CdFeSeTe (R3m)

This crystal was derived from CdMnSeTe (R3m; itself made from CdMnTe2 by substitution) by replacing Mn by Fe.

The geometry is from PBEsol (VASP, 500 eV cutoff) under symmetry constraints. Values from the machine-learned potential PET-OMat-S follow a separate relaxation.

Computing times, on virtual CPUs of a shared server
Method | k-points | One run
PBEsol (VASP) | 11×11×11 | 3.5 min on 2 CPUs
PET-OMat-S | n/a | under 1 s on 1 CPU
One run is the wall time to compute the 4-atom cell from scratch, at fixed geometry with those k-points, plus any analysis of its bands, orbitals and charges, which differs between methods.

The density of states is a broadened average over interpolated bands, and can be 20% or more from the value at the Fermi level itself. The Fermi velocity is from interpolated bands, which at times puts it 10 to 20% too low. Bulk CdFeSeTe was computed with parallel spins. At its relaxed geometry under PBEsol, the lower of two antiparallel starts ends about 95 meV per magnetic atom lower, so the moment, gap and stability given are not the ground state's.

The crystal is trigonal (R3m). Its primitive cell in POSCAR format:
CdFeSeTe
1.0
0 -2.1005 3.6381
0 -2.1005 -3.6381
7.0072 2.1005 -1.2127
Fe Se Cd Te
1 1 1 1
Direct
0.0177 0.5088 0.5265
0.73 0.865 0.5949
0.9784 0.9892 0.9677
0.7739 0.387 0.1609

Property | Method and value
Formation energy (eV/atom) | PBEsol gives −0.022, PET-OMat-S gives −0.122
Spin moment per atom (μB) | PBEsol gives 0.96
Volume per atom (Å³) | PBEsol gives 26.77, PET-OMat-S gives 28.98
Bulk modulus (GPa) | PET-OMat-S gives 41
Density of states at E_F (states/eV per atom) | PBEsol gives 1.16
Mean Fermi velocity (10⁵ m/s) | PBEsol gives 1.4

It has no band gap in PBEsol, and the states at the Fermi level are mainly Fe d.

At 0 K, PET-OMat-S finds no imaginary vibration in a supercell of 16 atoms.